Relaxed structures: LaSnAlTiO6

A uniaxial stress strained LaSnAlTiO6 along [111]. Positive strain is tensile. The atoms and the rest of the lattice relaxed, so that the only stress is the imposed one.

LaSnAlTiO6 (F-43m), unstable to distortion according to a learned potential, relaxed in PBE (VASP):
{"group": "F-43m", "cell": {"a": 7.753}, "sites": [["Al", "4c", 0.25, 0.25, 0.25], ["La", "4b", 0, 0, 0.5], ["O", "24g", 0.0032, 0.25, 0.25], ["Sn", "4a", 0, 0, 0], ["Ti", "4d", 0.25, 0.25, 0.75]]}

LaSnAlTiO6 (F-43m), -1% uniaxial strain along [111], relaxed in PBE (VASP) (doubtful: the cell's symmetry or starting geometry may have kept it from a lower structure):
{"group": "R3m", "cell": {"a": 5.496, "c": 13.294}, "sites": [["Al", "3a", 0, 0, 0.7501], ["La", "3a", 0, 0, 0.5003], ["O", "9b", 0.0046, 0.5023, 0.4991], ["O", "9b", 0.1688, 0.3377, 0.3344], ["Sn", "3a", 0, 0, 0.9992], ["Ti", "3a", 0, 0, 0.2497]]}

LaSnAlTiO6 (F-43m), -1% uniaxial strain along [111], relaxed in SCAN (VASP):
{"group": "R3m", "cell": {"a": 5.468, "c": 13.18}, "sites": [["Al", "3a", 0, 0, 0.7476], ["La", "3a", 0, 0, 0.4929], ["O", "9b", 0.0163, 0.5082, 0.5062], ["O", "9b", 0.1676, 0.3351, 0.3377], ["Sn", "3a", 0, 0, 0.9783], ["Ti", "3a", 0, 0, 0.2494]]}

LaSnAlTiO6 (F-43m), +1% uniaxial strain along [111], relaxed in PBE (VASP) (doubtful: the cell's symmetry or starting geometry may have kept it from a lower structure):
{"group": "R3m", "cell": {"a": 5.469, "c": 13.563}, "sites": [["Al", "3a", 0, 0, 0.7499], ["La", "3a", 0, 0, 0.4996], ["O", "9b", 0.004, 0.502, 0.4989], ["O", "9b", 0.1687, 0.3374, 0.3344], ["Sn", "3a", 0, 0, 0.0006], ["Ti", "3a", 0, 0, 0.2502]]}

LaSnAlTiO6 (F-43m), +2% uniaxial strain along [111], relaxed in PBE (VASP) (doubtful: the cell's symmetry or starting geometry may have kept it from a lower structure):
{"group": "R3m", "cell": {"a": 5.457, "c": 13.697}, "sites": [["Al", "3a", 0, 0, 0.2502], ["La", "3a", 0, 0, 0.5006], ["O", "9b", 0.004, 0.502, 0.999], ["O", "9b", 0.1685, 0.3369, 0.8347], ["Sn", "3a", 0, 0, 0.9986], ["Ti", "3a", 0, 0, 0.7495]]}

LaSnAlTiO6 (F-43m), +2% uniaxial strain along [111], relaxed in SCAN (VASP):
{"group": "R3m", "cell": {"a": 5.441, "c": 13.579}, "sites": [["Al", "3a", 0, 0, 0.7505], ["La", "3a", 0, 0, 0.5116], ["O", "9b", 0.1704, 0.3408, 0.8219], ["O", "9b", 0.1708, 0.3417, 0.3288], ["Sn", "3a", 0, 0, 0.0292], ["Ti", "3a", 0, 0, 0.2565]]}

LaSnAlTiO6 (F-43m), +2% uniaxial strain along [111], other dimensions held, relaxed in PBE (VASP):
{"group": "R3m", "cell": {"a": 5.482, "c": 13.697}, "sites": [["Al", "3a", 0, 0, 0.2489], ["La", "3a", 0, 0, 0.4876], ["O", "9b", 0.0061, 0.5031, 0.5105], ["O", "9b", 0.0079, 0.504, 0.0052], ["Sn", "3a", 0, 0, 0.9726], ["Ti", "3a", 0, 0, 0.7438]]}

LaSnAlTiO6 (F-43m), +2% uniaxial strain along [111], other dimensions held, relaxed in SCAN (VASP):
{"group": "R3m", "cell": {"a": 5.435, "c": 13.579}, "sites": [["Al", "3a", 0, 0, 0.2495], ["La", "3a", 0, 0, 0.4885], ["O", "9b", 0.0074, 0.5037, 0.5114], ["O", "9b", 0.0083, 0.5042, 0.0045], ["Sn", "3a", 0, 0, 0.9709], ["Ti", "3a", 0, 0, 0.7435]]}
